Y2Ni2BiSb (R3m)

The starting structure is that of YNiSb (F-43m), with half of the Sb replaced by Bi in one ordered arrangement.

PBE: plane-wave DFT (our DFT code), gave the structure
PBE+U: plane-wave DFT (VASP; U = 5.3 eV on Ni d), at the PBE geometry
PET-OMat-S: machine-learned potential, relaxed for itself
r2SCAN: meta-GGA DFT (our DFT code), at the PBE geometry

Computing times, on virtual CPUs of a shared Intel Xeon (Granite Rapids) server
Method | k-points | One run
PBE (our DFT code) | 7×7×7 | 1.8 min on 1 CPU
PBE+U (VASP) | 7×7×7 | not given
r2SCAN (our DFT code) | 7×7×7 | 56 s on 1 CPU
PET-OMat-S | n/a | under 1 s on 1 CPU
One run is the wall time to compute the 6-atom cell from scratch, at fixed geometry with those k-points, plus any analysis of its bands, orbitals and charges, which differs between methods.

The properties listed below are for a state with no moment on Ni. Spin-orbit coupling is left out of the properties listed below, though the crystal holds Bi.

{"space_group": "R3m (No. 160, hexagonal axes)", "abc_angstrom": [4.544, 4.544, 22.28], "angles": [90, 90, 120], "sites": [["Ni", "3a", 0, 0, 0.1227], ["Ni", "3a", 0, 0, 0.627], ["Y", "3a", 0, 0, 0.7488], ["Y", "3a", 0, 0, 0.2514], ["Sb", "3a", 0, 0, 0.0002], ["Bi", "3a", 0, 0, 0.4999]]}

At 0 K, PET-OMat-S finds no imaginary vibration in a supercell of 48 atoms.

Band gap (eV): PBE gives 0.24, PBE+U gives 0.00, r2SCAN gives 0.33
Formation energy (eV/atom): PBE gives −0.797, PET-OMat-S gives −0.783
Volume per atom (Å³): PBE gives 22.13, PET-OMat-S gives 22.05
Bulk modulus (GPa): PET-OMat-S gives 83
Harmonic-mean electron mass (m_e): r2SCAN gives 0.744
Harmonic-mean hole mass (m_e): r2SCAN gives 0.20